Computed properties of C2SbO3 (C2/m)

C2SbO3 was modelled from C2BiO3 (C2/m) by replacing Bi by Sb.

The geometry is from HSE06+D3 (VASP, 520 eV cutoff) under symmetry constraints. Single-point runs followed with G0W0@HSE06 (VASP).

Computing times, on virtual CPUs of a shared AMD EPYC server
Method | k-points | One run
HSE06+D3 (VASP) | 2×2×3 | not given
r2SCAN+D3(BJ) (our DFT code) | 5×5×6 | 50 s on 1 CPU
r2SCAN+D4 (VASP) | 5×5×6 | not given
OFR2 (VASP) | 5×5×6 | not given
G0W0@HSE06 (VASP) | 2×2×4 | not given
evGW0@r2SCAN (VASP) | 2×2×3 | not given
G0W0+BSE (VASP) | 6×6×9 | not given
One run is the wall time to compute the 12-atom cell from scratch, at fixed geometry with those k-points, plus any analysis of its bands, orbitals and charges, which differs between methods. Semilocal runs correct the energies, forces and stresses of HSE06+D3 (VASP) for a coarse k-mesh, and a single run's time leaves them out. The time of a method with +BSE in its name includes its semilocal bands and screening, but not the run whose gap it borrows.

The G0W0@HSE06 k-mesh misses a band edge, which was reached by a step of 0.34 eV along the r2SCAN+D3(BJ) bands. Spin-orbit coupling is left out of the properties listed below, though the crystal holds Sb. HSE06+D3 (VASP): In tests on layered crystals, this functional mostly had a layer's own lattice within 1%, but put the layers 2 to 3% too far apart. The HSE06+D3 k-mesh is coarse, which can put its gap about 0.1 eV off.

The crystal is monoclinic (C2/m). Its primitive cell in fractional coordinates:
a, b, c = 6.466, 6.466, 4.115 Å; α, β, γ = 90.68°, 90.68°, 72.83°
C 0.648 0.4578 0.1178
C 0.352 0.5422 0.8822
C 0.5422 0.352 0.8822
C 0.4578 0.648 0.1178
O 0.0643 0.0643 0.7526
O 0.9357 0.9357 0.2474
O 0.8246 0.4159 0.2683
O 0.1754 0.5841 0.7317
O 0.5841 0.1754 0.7317
O 0.4159 0.8246 0.2683
Sb 0.1289 0.1289 0.259
Sb 0.8711 0.8711 0.741

At 0 K, HSE06+D3 finds no imaginary vibration at the zone centre.

Property | Method and value
Band gap (eV) | HSE06+D3 gives 3.54, G0W0@HSE06 gives 4.61
Volume per atom (Å³) | HSE06+D3 gives 13.70

In HSE06+D3 the gap is indirect; the conduction edge is mainly C p and O p. The self-consistent evGW0@r2SCAN in the program VASP gives a band gap of 4.49 eV. rVV10 in our DFT code disagrees on the band gap, giving 2.02 eV. The machine-learned potential MACE-MPA-0+D3(BJ) disagrees on the volume per atom, giving 14.85 Å³. Excitons were added by the Bethe-Salpeter equation (G0W0+BSE, in VASP), on r2SCAN bands moved rigidly to the gap of G0W0@HSE06. In tests, such excitons' binding energies lay 10 to 90% above those of published calculations. The ions are held still. In a polar crystal their screening weakens the real binding, at times severalfold if it is well under 1 eV. The equation's k-mesh and limited bands can put its refractive index 5% off, or 10% near the absorption edge. Too narrow a borrowed gap puts the excitons too low by as much, and an index too high. In G0W0+BSE, the lowest direct exciton's binding energy is 1.47 eV and the mean refractive index at 589 nm is 2.06. The binding energy counts from the smallest direct gap, and that exciton is dark or weak.